Relaxed structures: RbCdBiF6

In RbCdBiF6, every Bi atom was replaced by As, Y, Sb or La. Each began in the structure of RbCdBiF6, and the atoms and the lattice relaxed within its symmetry.

RbCdBiF6 (P312), relaxed in LDA (CP2K):
{"group": "P312", "cell": {"a": 6.128, "c": 5.311}, "sites": [["Bi", "1d", "1/3", "2/3", 0.5], ["Cd", "1f", "2/3", "1/3", 0.5], ["F", "6l", 0.3739, 0.0036, 0.7154], ["Rb", "1a", 0, 0, 0]]}

RbCdAsF6 (P312), unstable to distortion according to a learned potential, relaxed in PBEsol (our DFT code) (doubtful: two programs disagree under PBEsol):
{"group": "P312", "cell": {"a": 5.809, "c": 5.864}, "sites": [["As", "1d", "1/3", "2/3", 0.5], ["Cd", "1f", "2/3", "1/3", 0.5], ["F", "6l", 0.0226, 0.3897, 0.6943], ["Rb", "1a", 0, 0, 0]]}

RbCdAsF6 (P312), unstable to distortion according to a learned potential, relaxed in LDA (CP2K):
{"group": "P312", "cell": {"a": 5.779, "c": 5.601}, "sites": [["As", "1d", "1/3", "2/3", 0.5], ["Cd", "1f", "2/3", "1/3", 0.5], ["F", "6l", 0.0228, 0.3873, 0.7011], ["Rb", "1a", 0, 0, 0]]}

RbCdYF6 (P312), relaxed in PBEsol (our DFT code) (doubtful: two programs disagree under PBEsol):
{"group": "P312", "cell": {"a": 5.981, "c": 5.786}, "sites": [["Cd", "1f", "2/3", "1/3", 0.5], ["F", "6l", 0.0082, 0.382, 0.701], ["Rb", "1a", 0, 0, 0], ["Y", "1d", "1/3", "2/3", 0.5]]}

RbCdYF6 (P312), relaxed in LDA (CP2K):
{"group": "P312", "cell": {"a": 5.948, "c": 5.446}, "sites": [["Cd", "1f", "2/3", "1/3", 0.5], ["F", "6l", 0.0099, 0.3814, 0.7094], ["Rb", "1a", 0, 0, 0], ["Y", "1d", "1/3", "2/3", 0.5]]}

RbCdSbF6 (P312), unstable to distortion according to a learned potential, relaxed in PBEsol (our DFT code) (doubtful: two programs disagree under PBEsol):
{"group": "P312", "cell": {"a": 6.026, "c": 5.796}, "sites": [["Cd", "1f", "2/3", "1/3", 0.5], ["F", "6l", 0.005, 0.3788, 0.701], ["Rb", "1a", 0, 0, 0], ["Sb", "1d", "1/3", "2/3", 0.5]]}

RbCdSbF6 (P312), unstable to distortion according to a learned potential, relaxed in LDA (CP2K):
{"group": "P312", "cell": {"a": 6.042, "c": 5.391}, "sites": [["Cd", "1f", "2/3", "1/3", 0.5], ["F", "6l", 0.0039, 0.3749, 0.7101], ["Rb", "1a", 0, 0, 0], ["Sb", "1d", "1/3", "2/3", 0.5]]}

RbCdLaF6 (P312), relaxed in PBEsol (our DFT code) (doubtful: two programs disagree under PBEsol):
{"group": "P312", "cell": {"a": 6.191, "c": 5.718}, "sites": [["Cd", "1f", "2/3", "1/3", 0.5], ["F", "6l", 0.3765, 0.0093, 0.7057], ["La", "1d", "1/3", "2/3", 0.5], ["Rb", "1a", 0, 0, 0]]}

RbCdLaF6 (P312), relaxed in LDA (CP2K):
{"group": "P312", "cell": {"a": 6.212, "c": 5.26}, "sites": [["Cd", "1f", "2/3", "1/3", 0.5], ["F", "6l", 0.3744, 0.009, 0.7167], ["La", "1d", "1/3", "2/3", 0.5], ["Rb", "1a", 0, 0, 0]]}

RbCdYF6 (P312), held on the lattice of RbCdBiF6, relaxed in r2SCAN (our DFT code) (doubtful: two programs disagree under PBEsol):
{"group": "P312", "cell": {"a": 6.133, "c": 5.702}, "sites": [["Cd", "1f", "2/3", "1/3", 0.5], ["F", "6l", 0.0081, 0.3856, 0.6994], ["Rb", "1a", 0, 0, 0], ["Y", "1d", "1/3", "2/3", 0.5]]}

RbCdYF6 (P312), held on the lattice of RbCdBiF6, relaxed in PBEsol (our DFT code) (doubtful: two programs disagree under PBEsol):
{"group": "P312", "cell": {"a": 6.104, "c": 5.772}, "sites": [["Cd", "1f", "2/3", "1/3", 0.5], ["F", "6l", 0.0089, 0.3861, 0.6978], ["Rb", "1a", 0, 0, 0], ["Y", "1d", "1/3", "2/3", 0.5]]}

RbCdYF6 (P312), held on the lattice of RbCdBiF6, relaxed in LDA (CP2K):
{"group": "P312", "cell": {"a": 6.128, "c": 5.311}, "sites": [["Cd", "1f", "2/3", "1/3", 0.5], ["F", "6l", 0.0107, 0.3852, 0.7071], ["Rb", "1a", 0, 0, 0], ["Y", "1d", "1/3", "2/3", 0.5]]}
